Relaxed structures: Ti8ZnSb2

One point defect at a time was put into Ti8ZnSb2: Zn-on-Ti antisite (site 1 of 4); Ti vacancy (site 2 of 4); Ti vacancy (site 3 of 4). The perfect cell has 33 atoms. Its lattice was held, and the atoms relaxed.

Ti8ZnSb2 (P-1), relaxed in r2SCAN:
{"group": "P-1", "cell": {"a": 4.015, "b": 6.941, "c": 7.737, "alpha": 69.39, "beta": 74.96, "gamma": 90.0}, "sites": [["Sb", "2i", 0.2904, 0.3414, 0.4189], ["Ti", "2i", 0.0818, 0.4421, 0.8369], ["Ti", "2i", 0.1749, 0.9173, 0.6501], ["Ti", "2i", 0.3601, 0.8004, 0.2801], ["Ti", "2i", 0.4591, 0.2347, 0.0822], ["Zn", "1a", 0, 0, 0]]}

Ti8ZnSb2 (started in P-1), relaxed in PBEsol (doubtful: it relaxed to a cell whose proportions differ from the given one's by over 8%):
{"group": "C2/m", "cell": {"a": 14.515, "b": 4.064, "c": 6.854, "beta": 111.91}, "sites": [["Sb", "4i", 0.2099, 0.5, 0.6559], ["Ti", "4i", 0.0398, 0.5, 0.7634], ["Ti", "4i", 0.0833, 0, 0.4373], ["Ti", "4i", 0.1421, 0.5, 0.1985], ["Ti", "4i", 0.1742, 0, 0.9119], ["Zn", "2a", 0, 0, 0]]}

A neutral Zn-on-Ti antisite (site 1 of 4) in Ti8ZnSb2 (P-1), 33-atom cell, relaxed in r2SCAN:
33
Lattice="-2.5524 4.0154 6.4545 -4.9191 2.0077 -6.4802 -7.4714 -6.0231 -0.0257" pbc="T T T"
Zn -12.381 -4.007 -6.502
Ti -10.763 -2.066 -5.197
Ti -6.131 -0.004 -4.899
Sb -8.924 -0.009 -4.301
Zn -5.132 2.015 -3.495
Ti -7.537 -2.005 -2.887
Ti -7.726 2.043 -2.838
Sb -10.942 -2.067 -2.315
Sb -3.522 0.032 -2.26
Ti -6.29 0.023 -1.536
Ti -6.257 4.036 -1.497
Ti -9.017 -4.065 -1.305
Ti -9.067 -0.041 -1.334
Ti -4.655 -2.004 -0.576
Ti -12.005 -0.025 -0.605
Ti -4.703 2.031 -0.553
Zn -7.446 -2.037 -0.033
Zn -7.483 2.031 -0.014
Ti -10.273 -2.074 0.438
Ti -2.888 0.025 0.506
Ti -10.277 2.042 0.503
Ti -5.874 0.011 1.251
Ti -5.881 4.07 1.294
Ti -8.671 -0.025 1.432
Ti -8.662 -3.993 1.544
Sb -11.391 -0.025 2.143
Sb -4.013 2.04 2.177
Ti -7.311 -1.967 2.815
Ti -7.363 1.966 2.808
Ti -10.041 -2.047 3.531
Sb -5.947 0.026 4.242
Ti -8.768 -0.037 4.919
Ti -4.136 2.091 5.215

A neutral Zn-on-Ti antisite (site 1 of 4) in Ti8ZnSb2 (P-1), 33-atom cell, relaxed in PBEsol (doubtful: it relaxed to a cell whose proportions differ from the given one's by over 8%):
33
Lattice="-2.5293 4.0642 6.3702 -4.7281 2.0321 -6.3377 -7.2574 -6.0962 0.0325" pbc="T T T"
Zn -11.971 -4.056 -6.28
Ti -10.379 -2.099 -5.05
Ti -5.904 -0.047 -4.779
Sb -8.642 -0.015 -4.145
Zn -5.002 2.03 -3.453
Ti -7.335 -2.049 -2.754
Ti -7.541 2.069 -2.691
Sb -10.611 -2.114 -2.219
Sb -3.388 0.055 -2.216
Ti -6.117 0.028 -1.491
Ti -6.084 4.067 -1.433
Ti -8.764 -4.102 -1.195
Ti -8.837 -0.056 -1.244
Ti -4.497 -2.009 -0.558
Ti -11.662 -0.033 -0.536
Ti -4.557 2.046 -0.537
Zn -7.221 -2.049 0.026
Zn -7.271 2.042 0.045
Ti -9.987 -2.089 0.534
Ti -2.789 0.035 0.563
Ti -10.003 2.046 0.599
Ti -5.668 0.018 1.279
Ti -5.696 4.116 1.296
Ti -8.409 -0.023 1.493
Ti -8.402 -3.999 1.598
Sb -11.089 -0.03 2.208
Sb -3.921 2.076 2.193
Ti -7.079 -1.996 2.807
Ti -7.134 2.009 2.804
Ti -9.81 -2.055 3.592
Sb -5.806 0.026 4.208
Ti -8.554 -0.027 4.911
Ti -4.095 2.12 5.162

A neutral Ti vacancy (site 2 of 4) in Ti8ZnSb2 (P-1), 33-atom cell, relaxed in r2SCAN:
32
Lattice="-2.5524 4.0154 6.4545 -4.9191 2.0077 -6.4802 -7.4714 -6.0231 -0.0257" pbc="T T T"
Ti -10.803 -2.016 -5.221
Ti -6.122 0.043 -4.935
Sb -8.941 0.017 -4.309
Ti -4.794 2.034 -3.552
Ti -7.569 -1.946 -2.853
Ti -7.595 2.069 -2.93
Sb -10.886 -1.99 -2.212
Sb -3.436 -0.027 -2.211
Ti -6.194 0.126 -1.531
Ti -6.18 3.918 -1.5
Ti -9.032 -4.035 -1.333
Ti -9.013 0.038 -1.293
Ti -4.692 -2 -0.573
Ti -12.106 -0.006 -0.579
Zn -7.47 -2.006 -0.028
Zn -7.51 2.022 -0.007
Zn -7.456 6.006 -0.029
Ti -10.297 -2.029 0.492
Ti -2.851 -0.002 0.49
Ti -10.316 2.03 0.516
Ti -5.934 -0.023 1.274
Ti -5.906 4.05 1.295
Ti -8.705 -4.059 1.496
Ti -8.676 -0.007 1.483
Sb -4.092 2.001 2.031
Sb -11.441 -0.008 2.176
Ti -7.389 -2.039 2.844
Ti -7.409 2.011 2.857
Ti -10.143 -2.126 3.562
Sb -6.018 0.006 4.245
Ti -8.833 -0.029 4.866
Ti -4.101 1.991 5.209

A neutral Ti vacancy (site 2 of 4) in Ti8ZnSb2 (P-1), 33-atom cell, relaxed in PBEsol (doubtful: it relaxed to a cell whose proportions differ from the given one's by over 8%):
32
Lattice="-2.5293 4.0642 6.3702 -4.7281 2.0321 -6.3377 -7.2574 -6.0962 0.0325" pbc="T T T"
Ti -10.421 -2.056 -5.057
Ti -5.904 0.03 -4.809
Sb -8.648 0.009 -4.136
Ti -4.635 2.057 -3.46
Ti -7.421 2.164 -2.816
Ti -7.344 -1.982 -2.721
Sb -3.301 -0.021 -2.162
Sb -10.535 -2.014 -2.114
Ti -6.013 0.134 -1.495
Ti -5.98 3.951 -1.401
Ti -8.795 -4.084 -1.217
Ti -8.749 0.033 -1.203
Ti -4.532 -2.028 -0.55
Ti -11.742 -0.002 -0.498
Zn -7.257 -2.055 0.03
Zn -7.279 2.044 0.044
Ti -2.791 0.007 0.544
Ti -10.007 -2.045 0.598
Ti -10.033 2.043 0.627
Ti -5.753 -0.089 1.274
Ti -5.738 4.188 1.317
Ti -8.412 -0.001 1.527
Ti -8.486 -4.106 1.592
Sb -4.079 2.04 1.966
Sb -11.107 -0.008 2.269
Ti -7.172 -2.062 2.829
Ti -7.165 2.039 2.832
Ti -9.917 -2.207 3.59
Sb -5.848 0.007 4.205
Ti -8.623 -0.046 4.813
Ti -4.045 2.026 5.165
Zn -9.785 -2.03 6.401

A neutral Ti vacancy (site 3 of 4) in Ti8ZnSb2 (P-1), 33-atom cell, relaxed in r2SCAN:
32
Lattice="-2.5524 4.0154 6.4545 -4.9191 2.0077 -6.4802 -7.4714 -6.0231 -0.0257" pbc="T T T"
Ti -10.764 -1.975 -5.178
Ti -6.12 0.016 -5.012
Sb -8.906 0.074 -4.292
Ti -4.745 1.963 -3.655
Ti -7.741 -1.997 -2.853
Ti -7.453 2.012 -2.912
Sb -10.856 -2.027 -2.239
Sb -3.391 -0.02 -2.214
Ti -6.269 -0.038 -1.555
Ti -6.221 4.027 -1.563
Ti -9.091 0.111 -1.347
Ti -12.123 -0.003 -0.593
Ti -4.611 1.976 -0.587
Ti -4.694 -1.975 -0.531
Zn -7.466 -1.935 0.026
Zn -7.456 2.001 -0.02
Zn -7.403 5.954 -0.01
Ti -10.268 -2.014 0.478
Ti -2.74 -0.011 0.481
Ti -10.327 2.034 0.492
Ti -5.895 0.087 1.318
Ti -5.842 3.904 1.295
Ti -8.581 -4.049 1.448
Ti -8.736 0.01 1.495
Sb -3.881 1.97 2.134
Sb -11.519 -0.034 2.151
Ti -7.445 -2.002 2.844
Ti -7.537 2.037 2.892
Ti -10.198 -2.021 3.59
Sb -6.154 0.034 4.237
Ti -8.909 0.025 5.028
Ti -4.129 1.907 5.117

A neutral Ti vacancy (site 3 of 4) in Ti8ZnSb2 (P-1), 33-atom cell, relaxed in PBEsol (doubtful: it relaxed to a cell whose proportions differ from the given one's by over 8%):
32
Lattice="-2.5293 4.0642 6.3702 -4.7281 2.0321 -6.3377 -7.2574 -6.0962 0.0325" pbc="T T T"
Ti -10.411 -2.06 -5.021
Ti -5.935 0.008 -4.886
Sb -8.68 0.011 -4.146
Ti -4.637 2.025 -3.566
Ti -7.337 1.963 -2.757
Ti -7.453 -2.042 -2.727
Sb -10.467 -2.118 -2.085
Sb -3.219 0.074 -2.135
Ti -6.077 4.038 -1.594
Ti -6.055 -0.012 -1.483
Ti -8.866 0.082 -1.235
Ti -11.795 -0.069 -0.565
Ti -4.516 -1.989 -0.549
Ti -4.492 2.046 -0.513
Zn -7.259 2.032 0.044
Zn -7.217 5.976 0.028
Zn -7.228 -1.908 0.085
Ti -9.949 -1.99 0.626
Ti -2.749 -0.021 0.57
Ti -10.037 2.02 0.556
Ti -8.344 -4.108 1.304
Ti -5.662 0.117 1.326
Ti -5.653 3.995 1.313
Ti -8.418 0.034 1.691
Sb -11.208 -0.009 2.189
Sb -3.747 2.041 2.206
Ti -7.205 -2.165 2.823
Ti -7.219 2.168 2.863
Ti -9.931 -1.942 3.651
Sb -6.063 -0.001 4.148
Ti -8.714 0.034 5.082
Ti -4.136 1.932 5.053
